OsBr2I2 (Cmmm)

This crystal was modelled from OsCl2I2 (Cmmm; itself made from OsCl4 by substitution) by replacing Cl by Br.

Structure relaxed by PBE+D3(BJ) in the program VASP. Also run on that structure: rSCAN (VASP) and LDA (GPAW).

Computing times, on virtual CPUs of a shared server
Method | k-points | One run
PBE+D3(BJ) (VASP) | 6×6×9 | not given
LDA (GPAW) | 6×6×9 | 3.3 min on 4 CPUs
rSCAN (VASP) | 6×6×9 | not given
One run is the wall time to compute the 5-atom cell from scratch, at fixed geometry with those k-points, plus any analysis of its bands, orbitals and charges, which differs between methods.

A machine-learned potential finds that this structure, once disturbed, distorts and gains at least 6 meV per atom. The density of states is a broadened average over interpolated bands, and can be 20% or more from the value at the Fermi level itself. PBE+D3(BJ) often misses the gap of magnetic compounds like this one. The formation energy's elemental references include the Br2 molecule and the I2 molecule. The spins were started parallel, and another order may lie lower.

The crystal is orthorhombic (Cmmm). Its primitive cell in JSON:
{"lattice_angstrom": [[4.1289, -4.3532, 0.0], [4.1289, 4.3532, 0.0], [0.0, 0.0, 3.9638]], "species": ["Br", "Br", "I", "I", "Os"], "fractional": [[0.2983, 0.2983, 0.0], [0.7017, 0.7017, 0.0], [0.2069, 0.7931, 0.5], [0.7931, 0.2069, 0.5], [0.0, 0.0, 0.0]]}

Property | PBE+D3(BJ) | rSCAN | LDA
Formation energy (eV/atom) | −0.301 | n/a | n/a
Spin moment per atom (μB) | 0.14 | 0.40 | 0.00
Volume per atom (Å³) | 28.50 | n/a | n/a
Density of states at E_F (states/eV per atom) | 0.91 | 0.20 | 1.05

It has no band gap in PBE+D3(BJ), and the states at the Fermi level are mainly Os d and Br p.